Relaxed structures: CoSnF6

Films of CoSnF6 with (10-10) faces were cut to different thicknesses. Each has the bulk's composition, and bare surfaces. The in-plane lattice was held at the bulk's, and all atoms relaxed.

CoSnF6 (R-3), spin-polarized, relaxed in PBEsol:
{"group": "R-3", "cell": {"a": 5.231, "c": 13.771}, "sites": [["Co", "3a", 0, 0, 0], ["F", "18f", 0.0022, 0.3792, 0.2495], ["Sn", "3b", 0, 0, 0.5]]}

The (10-10) surface of CoSnF6 (R-3), 4.5 Å film, spin-polarized, relaxed in PBEsol:
24
Lattice="5.231 0 0 0 13.7708 0 0 0 16.4359" pbc="T T F"
F 1.776 2.568 5.767
F 3.341 8.181 5.949
F 4.295 3.646 6.726
F 4.028 11.229 6.656
Co 3.103 9.44 7.136
F 1.856 5.054 7.343
F 1.399 10.408 7.285
Sn 2.58 2.96 7.434
F 0.967 13.159 7.696
F 4.295 6.301 7.895
F 3.188 1.22 8.063
Co 0 4.59 8.218
Sn 0 11.476 8.218
F 2.043 7.96 8.373
F 0.936 2.88 8.541
F 4.264 9.792 8.74
Sn 2.651 6.22 9.002
F 3.375 4.126 9.093
F 3.832 12.543 9.151
Co 2.128 13.512 9.3
F 0.936 5.535 9.71
F 1.203 11.722 9.78
F 1.89 1 10.486
F 3.455 6.613 10.669

The (10-10) surface of CoSnF6 (R-3), 6.0 Å film, spin-polarized, relaxed in PBEsol:
32
Lattice="5.231 0 0 0 13.7708 0 0 0 17.9459" pbc="T T F"
F 5.189 11.231 5.501
F 2.227 2.729 6.346
F 1.781 9.65 6.961
Sn 0.52 11.207 7.303
F 2.02 12.487 7.433
F 4.294 7.003 7.595
F 4.194 4.267 7.68
F 1.665 4.979 7.84
Co 3.035 8.356 7.791
F 4.33 1.627 8.021
F 4.353 9.865 7.989
F 4.501 12.528 8.066
Sn 2.594 3.148 8.154
F 1.726 1.269 8.525
Co 5.184 5.62 8.631
F 1.473 7.519 8.703
F 1.142 10.842 9.243
Co 2.662 12.741 9.315
F 0.89 3.322 9.421
Sn 0.021 1.442 9.792
F 3.517 2.964 9.925
F 3.346 5.833 9.88
F 3.493 8.496 9.957
F 0.951 13.382 10.106
Co 4.811 10.005 10.155
F 3.653 0.323 10.266
F 3.553 11.358 10.351
F 0.596 5.874 10.513
Sn 2.095 7.154 10.643
F 0.834 8.711 10.985
F 0.389 1.861 11.6
F 2.657 7.13 12.445

The (10-10) surface of CoSnF6 (R-3), 6.0 Å film, spin-polarized, relaxed in r2SCAN:
32
Lattice="5.1699 0 0 0 13.8252 0 0 0 17.9459" pbc="T T F"
F 5.011 11.302 5.502
F 2.131 2.728 6.363
F 1.643 9.641 6.877
Sn 0.445 11.225 7.282
F 1.963 12.461 7.399
F 4.277 7.06 7.564
F 4.156 4.254 7.652
Co 2.967 8.383 7.669
F 1.681 5.006 7.86
F 4.183 9.936 7.934
F 4.273 1.627 8.033
Sn 2.566 3.161 8.144
F 4.434 12.576 8.091
F 1.719 1.276 8.552
Co 5.12 5.621 8.657
F 1.497 7.624 8.76
F 1.088 10.809 9.186
Co 2.635 12.813 9.288
F 0.866 3.333 9.394
Sn 0.019 1.447 9.802
F 3.482 2.982 9.913
F 3.321 5.857 9.855
F 3.572 8.497 10.012
F 0.904 13.428 10.086
F 3.599 0.354 10.294
Co 4.788 10.051 10.277
F 3.477 11.374 10.382
F 0.622 5.973 10.547
Sn 2.14 7.209 10.664
F 0.942 8.793 11.069
F 0.454 1.88 11.583
F 2.744 7.132 12.444

The (10-10) surface of CoSnF6 (R-3), 7.6 Å film, spin-polarized, relaxed in PBEsol:
40
Lattice="5.231 0 0 0 13.7708 0 0 0 19.456" pbc="T T F"
F 3.345 8.386 5.38
F 1.75 1.858 5.648
F 4.663 12.611 6.567
F 1.338 4.433 6.81
Co 2.654 9.194 6.753
F 1.13 10.381 6.841
F 4.186 3.487 7.003
Sn 2.387 2.766 7.169
F 3.826 10.237 7.916
Sn 0.064 11.6 8.048
F 3.102 1.185 8.106
F 1.999 7.919 8.144
F 1.711 12.685 8.348
Co 0.049 4.473 8.476
F 3.603 5.637 8.513
F 1.625 3.23 8.918
F 4.319 12.751 9.37
F 0.96 5.805 9.613
F 0.785 10.478 9.582
Co 2.616 0 9.728
Sn 2.616 6.885 9.728
F 4.271 7.966 9.843
F 4.446 3.292 9.874
F 0.912 1.02 10.086
F 3.606 10.541 10.538
F 1.628 8.134 10.943
Co 5.182 9.298 10.98
F 3.52 1.085 11.108
F 3.232 5.852 11.312
F 2.129 12.585 11.35
Sn 5.167 2.171 11.408
F 1.405 3.534 11.54
Sn 2.844 11.005 12.287
F 1.045 10.284 12.453
F 4.101 3.39 12.615
F 3.893 9.338 12.646
Co 2.577 4.577 12.703
F 0.568 1.16 12.889
F 3.481 11.913 13.808
F 1.886 5.384 14.076

The (10-10) surface of CoSnF6 (R-3), 7.6 Å film, spin-polarized, relaxed in r2SCAN:
40
Lattice="5.1699 0 0 0 13.8252 0 0 0 19.456" pbc="T T F"
F 3.562 8.23 5.643
F 1.684 1.87 5.663
F 4.619 12.709 6.6
F 1.343 4.437 6.827
Co 2.613 9.187 6.777
F 1.077 10.402 6.858
F 4.143 3.489 7.021
Sn 2.358 2.756 7.169
F 3.716 10.366 7.931
Sn 0.058 11.646 8.046
F 3.074 1.184 8.083
F 1.885 7.91 8.191
F 1.706 12.705 8.346
Co 0.051 4.506 8.483
F 3.555 5.671 8.509
F 1.632 3.238 8.915
F 4.298 12.795 9.392
F 0.763 10.519 9.584
Co 2.585 0 9.728
F 0.965 5.79 9.68
Sn 2.585 6.913 9.728
F 4.205 8.036 9.776
F 4.407 3.306 9.872
F 0.872 1.031 10.064
F 3.537 10.587 10.541
F 1.615 8.154 10.947
Co 5.118 9.319 10.973
F 3.464 1.12 11.11
F 3.285 5.915 11.265
Sn 5.112 2.179 11.41
F 2.095 12.642 11.373
F 1.454 3.459 11.525
Sn 2.812 11.069 12.287
F 1.026 10.336 12.435
F 4.093 3.423 12.598
F 3.827 9.388 12.629
Co 2.556 4.639 12.679
F 0.551 1.116 12.856
F 1.608 5.595 13.813
F 3.486 11.956 13.793
